Relaxed structures: Cu2CrGaO4

In Cu2CrGaO4, one Cu atom in 8 was replaced by Co, Ni or Pb. All runs used one cell of 32 atoms, in which the atoms and the lattice relaxed.

Co substituting for Cu in Cu2CrGaO4 (C2/m), 1 in 8, spin-polarized, relaxed in r2SCAN:
32
Lattice="-2.9746 -5.1147 0.0085 -2.9746 5.1147 -0.0085 2.9746 0.0186 -11.4415" pbc="T T T"
Ga 0 0.019 -11.438
O 0 -3.389 -10.428
O -1.49 -0.832 -10.437
O 1.49 -0.832 -10.437
O 0 1.728 -10.441
Co 0 -3.387 -8.566
Cu -1.496 -0.835 -8.572
Cu 1.496 -0.835 -8.572
Cu 0 1.732 -8.577
O -1.489 -0.837 -6.727
O -2.975 1.721 -6.734
O 0 1.723 -6.732
O -1.485 4.278 -6.736
Cr -1.49 -2.548 -5.71
Cr -2.975 0.003 -5.712
Cr 0 0.009 -5.72
Cr -1.484 2.567 -5.719
O -1.487 -4.261 -4.695
O -2.975 -1.706 -4.696
O 0 -1.703 -4.702
O -1.488 0.854 -4.703
Cu -2.975 -1.707 -2.861
Cu -4.461 0.852 -2.868
Cu -1.488 0.852 -2.868
Cu -2.975 3.408 -2.878
O -2.975 -1.708 -1.008
O -4.463 0.852 -1.015
O -1.486 0.852 -1.015
O -2.975 3.408 -1.027
Ga -1.483 -2.555 -0.004
Ga 0 -0.004 -0.01
Ga -1.491 2.56 -0.013

Co substituting for Cu in Cu2CrGaO4 (C2/m), 1 in 8, spin-polarized, relaxed in PBEsol:
32
Lattice="-2.9661 -5.062 0.015 -2.9661 5.062 -0.015 2.9661 0.0329 -11.428" pbc="T T T"
Ga 0 0.032 -11.426
O 0 -3.336 -10.383
O -1.485 -0.807 -10.411
O 1.485 -0.807 -10.411
O 0 1.727 -10.419
Cu -1.492 -0.812 -8.554
Cu 1.492 -0.812 -8.554
Cu 0 1.735 -8.563
Co 0 -3.331 -8.538
O -1.485 -0.814 -6.718
O -2.966 1.726 -6.741
O 0 1.719 -6.728
O -1.482 4.248 -6.733
Cr -1.486 -2.516 -5.704
Cr -2.966 0.01 -5.709
Cr 0 0.016 -5.714
Cr -1.48 2.546 -5.719
O -1.483 -4.216 -4.684
O -2.966 -1.688 -4.69
O 0 -1.687 -4.696
O -1.484 0.846 -4.699
Cu -2.966 -1.698 -2.863
Cu -4.456 0.843 -2.873
Cu -1.476 0.843 -2.873
Cu -2.966 3.371 -2.886
O -2.966 -1.696 -1.017
O -4.453 0.84 -1.026
O -1.479 0.84 -1.026
O -2.966 3.369 -1.043
Ga -4.445 2.533 -0.012
Ga -1.487 2.533 -0.012
Ga -2.966 5.058 -0.021

Ni substituting for Cu in Cu2CrGaO4 (C2/m), 1 in 8, spin-polarized, relaxed in r2SCAN:
32
Lattice="-2.9698 -5.1032 0.008 -2.9698 5.1032 -0.008 2.9698 0.0174 -11.4335" pbc="T T T"
Ga 0 -5.083 -11.424
O 0 -3.382 -10.428
O -1.483 -0.83 -10.417
O 1.483 -0.83 -10.417
O 0 1.719 -10.422
Ni 0 -3.38 -8.558
Cu -1.48 -0.827 -8.568
Cu 1.48 -0.827 -8.568
Cu 0 1.714 -8.572
O -1.483 -0.832 -6.734
O -2.97 1.717 -6.727
O 0 1.715 -6.738
O -1.487 4.271 -6.742
Cr -1.482 -2.545 -5.716
Cr -2.97 0.01 -5.715
Cr 0 0.008 -5.712
Cr -1.488 2.558 -5.724
O -1.486 -4.253 -4.693
O -2.97 -1.702 -4.7
O 0 -1.7 -4.696
O -1.484 0.851 -4.701
Cu -2.97 -1.705 -2.865
Cu -4.456 0.85 -2.867
Cu -1.484 0.85 -2.867
Cu -2.97 3.399 -2.867
O -2.97 -1.701 -1.012
O -4.452 0.847 -1.015
O -1.487 0.847 -1.015
O -2.97 3.4 -1.012
Ga -4.452 -2.553 0.005
Ga -1.487 -2.553 0.005
Ga -2.97 0 -0.006

Ni substituting for Cu in Cu2CrGaO4 (C2/m), 1 in 8, spin-polarized, relaxed in PBEsol:
32
Lattice="-2.9622 -5.0534 0.0136 -2.9622 5.0534 -0.0136 2.9622 0.0299 -11.4156" pbc="T T T"
Ga 0 -5.021 -11.397
Ga -1.479 -2.498 -11.406
Ga 1.479 -2.498 -11.406
O 0 -3.334 -10.383
O -1.48 -0.807 -10.389
O 1.48 -0.807 -10.389
O 0 1.718 -10.398
Cu 0 1.718 -8.552
Ni 0 -3.334 -8.529
Cu -1.484 -0.803 -8.545
Cu 1.484 -0.803 -8.545
O -1.48 -0.812 -6.718
O -2.962 1.718 -6.732
O 0 1.712 -6.725
O -1.482 4.241 -6.732
Cr -1.477 -2.515 -5.711
Cr -2.962 0.019 -5.706
Cr 0 0.013 -5.701
Cr -1.485 2.538 -5.724
O -1.481 -4.21 -4.681
O -2.962 -1.687 -4.694
O 0 -1.689 -4.688
O -1.481 0.843 -4.695
Cu -2.962 -1.683 -2.867
Cu -4.44 0.835 -2.869
Cu -1.484 0.835 -2.869
Cu -2.962 3.364 -2.875
O -2.962 -1.688 -1.022
O -4.442 0.836 -1.026
O -1.482 0.836 -1.026
O -2.962 3.365 -1.029
Ga -2.962 0 -0.004

Pb substituting for Cu in Cu2CrGaO4 (C2/m), 1 in 8, spin-polarized, relaxed in r2SCAN:
32
Lattice="-2.973 -5.1121 0.0074 -2.973 5.1121 -0.0074 2.973 0.016 -11.7497" pbc="T T T"
O 0 -3.394 -11.034
O -1.499 -0.841 -10.738
O 1.499 -0.841 -10.738
O 0 1.732 -10.742
Pb 0 -3.345 -8.804
Cu -1.524 -0.842 -8.806
Cu 1.524 -0.842 -8.806
Cu 0 1.754 -8.806
O -1.492 -0.845 -6.89
O 0 1.736 -6.886
O -1.481 4.268 -6.898
O -2.973 1.705 -6.589
Cr 0 0.015 -5.865
Cr -1.497 -2.539 -5.764
Cr -2.973 -0.029 -5.776
Cr -1.476 2.573 -5.771
O -1.515 -4.284 -4.779
O -2.973 -1.714 -4.759
O 0 -1.658 -4.778
O -1.458 0.828 -4.787
Cu -2.973 3.448 -2.953
Cu -2.973 -1.653 -2.928
Cu -4.439 0.801 -2.95
Cu -1.507 0.801 -2.95
O -2.973 -1.653 -1.086
O -4.413 0.822 -1.1
O -1.533 0.822 -1.1
O -2.973 3.405 -1.088
Ga -1.477 -2.554 -0.106
Ga 0 -0.012 -0.108
Ga -1.496 2.558 -0.114
Ga -2.973 0.001 0

Pb substituting for Cu in Cu2CrGaO4 (C2/m), 1 in 8, spin-polarized, relaxed in PBEsol:
32
Lattice="-2.9638 -5.0567 0.0154 -2.9638 5.0567 -0.0154 2.9638 0.0344 -11.743" pbc="T T T"
Ga 0 0.036 -11.737
O 0 -3.339 -11
O -1.497 -0.81 -10.72
O 1.497 -0.81 -10.72
O 0 1.737 -10.726
Pb 0 -3.263 -8.778
Cu -1.526 -0.807 -8.798
Cu 1.526 -0.807 -8.798
Cu 0 1.762 -8.797
O -1.479 -0.82 -6.892
O 0 1.743 -6.885
O -1.485 4.237 -6.908
O -2.964 1.68 -6.566
Cr 0 0.036 -5.866
Cr -1.494 -2.493 -5.759
Cr -2.964 -0.06 -5.775
Cr -1.47 2.563 -5.774
O -1.502 -4.238 -4.776
O 0 -1.626 -4.776
O -1.462 0.818 -4.792
O -2.964 -1.712 -4.734
Cu -4.421 0.792 -2.961
Cu -1.507 0.792 -2.961
Cu -2.964 3.411 -2.968
Cu -2.964 -1.645 -2.918
O -2.964 -1.64 -1.088
O -4.401 0.813 -1.116
O -1.526 0.813 -1.116
O -2.964 3.362 -1.113
Ga -1.471 -2.526 -0.1
Ga 0 -0.013 -0.113
Ga -1.492 2.53 -0.115
